Relaxed structures: Fe7Co4Ni3

A uniaxial stress strained Fe7Co4Ni3 along [001]. Positive strain is tensile. The atoms and the rest of the lattice relaxed, so that the only stress is the imposed one.

Fe7Co4Ni3 (P4/mmm), -0.75% uniaxial strain along [001], spin-polarized, relaxed in PBEsol:
{"group": "P4/mmm", "cell": {"a": 2.863, "c": 18.76}, "sites": [["Co", "2h", 0.5, 0.5, 0.0729], ["Co", "2h", 0.5, 0.5, 0.3575], ["Fe", "1a", 0, 0, 0], ["Fe", "2g", 0, 0, 0.1436], ["Fe", "2g", 0, 0, 0.2865], ["Fe", "2g", 0, 0, 0.4285], ["Ni", "1d", 0.5, 0.5, 0.5], ["Ni", "2h", 0.5, 0.5, 0.215]]}

Fe7Co4Ni3 (P4/mmm), -1.5% uniaxial strain along [001], spin-polarized, relaxed in PBEsol:
{"group": "P4/mmm", "cell": {"a": 2.873, "c": 18.618}, "sites": [["Co", "2h", 0.5, 0.5, 0.0729], ["Co", "2h", 0.5, 0.5, 0.3575], ["Fe", "1a", 0, 0, 0], ["Fe", "2g", 0, 0, 0.1437], ["Fe", "2g", 0, 0, 0.2864], ["Fe", "2g", 0, 0, 0.4285], ["Ni", "1d", 0.5, 0.5, 0.5], ["Ni", "2h", 0.5, 0.5, 0.215]]}

Fe7Co4Ni3 (P4/mmm), -2.25% uniaxial strain along [001], spin-polarized, relaxed in PBEsol:
{"group": "P4/mmm", "cell": {"a": 2.882, "c": 18.476}, "sites": [["Co", "2h", 0.5, 0.5, 0.073], ["Co", "2h", 0.5, 0.5, 0.3575], ["Fe", "1a", 0, 0, 0], ["Fe", "2g", 0, 0, 0.1439], ["Fe", "2g", 0, 0, 0.2864], ["Fe", "2g", 0, 0, 0.4286], ["Ni", "1d", 0.5, 0.5, 0.5], ["Ni", "2h", 0.5, 0.5, 0.2151]]}

Fe7Co4Ni3 (P4/mmm), -2.25% uniaxial strain along [001], other dimensions held, spin-polarized, relaxed in PBEsol:
{"group": "P4/mmm", "cell": {"a": 2.854, "c": 18.476}, "sites": [["Co", "2h", 0.5, 0.5, 0.0729], ["Co", "2h", 0.5, 0.5, 0.3575], ["Fe", "1a", 0, 0, 0], ["Fe", "2g", 0, 0, 0.1438], ["Fe", "2g", 0, 0, 0.2864], ["Fe", "2g", 0, 0, 0.4286], ["Ni", "1d", 0.5, 0.5, 0.5], ["Ni", "2h", 0.5, 0.5, 0.215]]}
